Nb8Te3Se (I4mm)

This crystal was modelled from Ta2Se (P4/nmm) by replacing Ta by Nb, then replacing 75% of the Se by Te in an ordered pattern.

Method
The geometry is from r2SCAN+D3(BJ) (500 eV cutoff) under symmetry constraints. Single-point runs followed with the hybrid HISS. Values from rVV10 follow a separate relaxation.

Computing times, on virtual CPUs of a shared AMD EPYC server
Method | k-points | One run
r2SCAN+D3(BJ) | 6×6×6 | 98 s on 1 CPU
rVV10 | 6×6×6 | 92 s on 1 CPU
r2SCAN+D3(BJ)-ATM | 6×6×6 | 58 s on 1 CPU
HISS | 6×6×6 | 1.7 min on 12 CPUs
One run is the wall time to compute the 12-atom cell from scratch, at fixed geometry with those k-points, plus any analysis of its bands, orbitals and charges, which differs between methods.

HISS tends to make a metal's bands too wide and its moments too large, so a GGA is often nearer to measurement. HISS is a doubly range-separated hybrid on PBE, with exact exchange only at middle range. The density of states is a broadened average over interpolated bands, and can be 20% or more from the value at the Fermi level itself.

Structure
data_Nb8Te3Se
_symmetry_space_group_name_H-M 'I4mm'
_symmetry_Int_Tables_number 107
_cell_length_a 4.872
_cell_length_b 4.872
_cell_length_c 21.137
_cell_angle_alpha 90
_cell_angle_beta 90
_cell_angle_gamma 90
loop_
_atom_site_label
_atom_site_fract_x
_atom_site_fract_y
_atom_site_fract_z
Te1 0 0 0.9328
Se1 0 0 0.4153
Te2 0 0.5 0.0715
Nb1 0 0 0.7875
Nb2 0 0 0.285
Nb3 0 0.5 0.2152
Nb4 0 0 0.1403
Nb5 0 0 0.6403
Nb6 0 0.5 0.3628

Stability
At 0 K, r2SCAN+D3(BJ) finds no imaginary vibration at the zone centre.

Properties
Property | Method and value
Formation energy (eV/atom) | r2SCAN+D3(BJ) gives −0.413, rVV10 gives −0.298
Volume per atom (Å³) | r2SCAN+D3(BJ) gives 20.91, rVV10 gives 21.96
Bulk modulus (GPa) | rVV10 gives 66
Density of states within 0.4 eV of E_F (states/eV per atom) | r2SCAN+D3(BJ) gives 0.58, HISS gives 0.48, rVV10 gives 0.68
Shear modulus (GPa) | rVV10 gives 31

It has no band gap in r2SCAN+D3(BJ), and the states at the Fermi level are mainly Nb d. It has none in HISS either.